Relaxed structures: GaAl4PSb4

In GaAl4PSb4, every Ga atom was replaced by B or In. Each began in the structure of GaAl4PSb4, and the atoms and the lattice relaxed within its symmetry.

GaAl4PSb4 (R3m), relaxed in r2SCAN (VASP):
{"group": "R3m", "cell": {"a": 4.266, "c": 52.323}, "sites": [["Al", "3a", 0, 0, 0.2046], ["Al", "3a", 0, 0, 0.5957], ["Al", "3a", 0, 0, 0.802], ["Al", "3a", 0, 0, 0.9981], ["Ga", "3a", 0, 0, 0.4001], ["P", "3a", 0, 0, 0.25], ["Sb", "3a", 0, 0, 0.0491], ["Sb", "3a", 0, 0, 0.4507], ["Sb", "3a", 0, 0, 0.6467], ["Sb", "3a", 0, 0, 0.853]]}

BAl4PSb4 (R3m), relaxed in PBEsol (VASP):
{"group": "R3m", "cell": {"a": 4.122, "c": 51.272}, "sites": [["Al", "3a", 0, 0, 0.002], ["Al", "3a", 0, 0, 0.2039], ["Al", "3a", 0, 0, 0.5966], ["Al", "3a", 0, 0, 0.7987], ["B", "3a", 0, 0, 0.4006], ["P", "3a", 0, 0, 0.2502], ["Sb", "3a", 0, 0, 0.0541], ["Sb", "3a", 0, 0, 0.4452], ["Sb", "3a", 0, 0, 0.6484], ["Sb", "3a", 0, 0, 0.8503]]}

InAl4PSb4 (R3m), relaxed in PBEsol (VASP):
{"group": "R3m", "cell": {"a": 4.31, "c": 52.99}, "sites": [["Al", "3a", 0, 0, 0.0042], ["Al", "3a", 0, 0, 0.1959], ["Al", "3a", 0, 0, 0.4052], ["Al", "3a", 0, 0, 0.7947], ["In", "3a", 0, 0, 0.5992], ["P", "3a", 0, 0, 0.7499], ["Sb", "3a", 0, 0, 0.1456], ["Sb", "3a", 0, 0, 0.3548], ["Sb", "3a", 0, 0, 0.5464], ["Sb", "3a", 0, 0, 0.9541]]}

InAl4PSb4 (R3m), held on the lattice of GaAl4PSb4, relaxed in r2SCAN (VASP):
{"group": "R3m", "cell": {"a": 4.268, "c": 52.289}, "sites": [["Al", "3a", 0, 0, 0.0043], ["Al", "3a", 0, 0, 0.1959], ["Al", "3a", 0, 0, 0.4051], ["Al", "3a", 0, 0, 0.7948], ["In", "3a", 0, 0, 0.5992], ["P", "3a", 0, 0, 0.7499], ["Sb", "3a", 0, 0, 0.1456], ["Sb", "3a", 0, 0, 0.3547], ["Sb", "3a", 0, 0, 0.5463], ["Sb", "3a", 0, 0, 0.9543]]}

InAl4PSb4 (R3m), held on the lattice of GaAl4PSb4, relaxed in PBEsol (VASP):
{"group": "R3m", "cell": {"a": 4.259, "c": 52.146}, "sites": [["Al", "3a", 0, 0, 0.2054], ["Al", "3a", 0, 0, 0.5945], ["Al", "3a", 0, 0, 0.8042], ["Al", "3a", 0, 0, 0.9956], ["In", "3a", 0, 0, 0.4009], ["P", "3a", 0, 0, 0.2504], ["Sb", "3a", 0, 0, 0.0457], ["Sb", "3a", 0, 0, 0.4537], ["Sb", "3a", 0, 0, 0.6451], ["Sb", "3a", 0, 0, 0.8545]]}
